Relaxed structures: La2RuAlO6

Hydrostatic pressure was applied to La2RuAlO6. The atoms and the lattice relaxed at each pressure.

La2RuAlO6 (P4/mmm), at 3 GPa, relaxed in PBEsol (GPAW):
{"group": "P4/mmm", "cell": {"a": 3.835, "c": 7.67}, "sites": [["Al", "1a", 0, 0, 0], ["La", "2h", 0.5, 0.5, 0.2473], ["O", "2e", 0, 0.5, 0.5], ["O", "2f", 0, 0.5, 0], ["O", "2g", 0, 0, 0.2402], ["Ru", "1b", 0, 0, 0.5]]}

La2RuAlO6 (P4/mmm), at 6 GPa, relaxed in PBEsol (GPAW):
{"group": "P4/mmm", "cell": {"a": 3.819, "c": 7.636}, "sites": [["Al", "1a", 0, 0, 0], ["La", "2h", 0.5, 0.5, 0.2473], ["O", "2e", 0, 0.5, 0.5], ["O", "2f", 0, 0.5, 0], ["O", "2g", 0, 0, 0.2401], ["Ru", "1b", 0, 0, 0.5]]}
